Trigonal HfMoTiN3 from first principles

HfMoTiN3 was modelled from HfZrTiN3 (P-3m1; itself made from HfN by substitution) by replacing Zr by Mo.

Structure relaxed by r2SCAN in our DFT code. Relaxed separately: the hybrid HSE06 (our DFT code) and PBEsol (our DFT code).

Computing times, on virtual CPUs of a shared AMD EPYC server
Method | k-points | One run
r2SCAN (our DFT code) | 12×12×2 | 56 s on 1 CPU
r2SCAN (GPAW) | 12×12×2 | not given
PBEsol (our DFT code) | 12×12×2 | 32 s on 1 CPU
r2SCAN+D3(BJ) (our DFT code) | 12×12×2 | 41 s on 1 CPU
MS-PBEl (VASP) | 12×12×2 | not given
HSE06 (our DFT code) | 11×11×2 | 53 s on 6 CPUs
HSEsol (our DFT code) | 11×11×2 | 51 s on 6 CPUs
One run is the wall time to compute the 12-atom cell from scratch, at fixed geometry with those k-points, plus any analysis of its bands, orbitals and charges, which differs between methods.

A machine-learned potential finds that this structure, once disturbed, distorts and gains at least 17 meV per atom. HSE06 tends to make a metal's bands too wide and its moments too large, so a GGA is often nearer to measurement. The density of states is a broadened average over interpolated bands, and can be 20% or more from the value at the Fermi level itself.

{"space_group": "P-3m1 (No. 164)", "abc_angstrom": [3.1, 3.1, 15.017], "angles": [90, 90, 120], "sites": [["N", "2c", 0, 0, 0.2553], ["N", "2d", 0.3333, 0.6667, 0.4117], ["N", "2d", 0.6667, 0.3333, 0.0834], ["Ti", "2d", 0.6667, 0.3333, 0.3301], ["Mo", "2d", 0.3333, 0.6667, 0.1711], ["Hf", "1b", 0, 0, 0.5], ["Hf", "1a", 0, 0, 0]]}

Property | Method and value
Formation energy (eV/atom) | r2SCAN gives −1.327, HSE06 gives −1.192, PBEsol gives −1.345
Volume per atom (Å³) | r2SCAN gives 10.41, HSE06 gives 10.26, PBEsol gives 10.19
Bulk modulus (GPa) | PBEsol gives 306
Density of states within 0.4 eV of E_F (states/eV per atom) | r2SCAN gives 0.48, HSE06 gives 0.38, PBEsol gives 0.48

It has no band gap in r2SCAN, and the states at the Fermi level are mainly Mo d and Ti d. It has none in HSE06 or HSEsol either.

At 0 K, PBEsol finds no imaginary vibration at the zone centre, though the machine-learned potential PET-OMAD-S finds it unstable, with imaginary vibration in a supercell of 48 atoms (down to 119i cm⁻¹).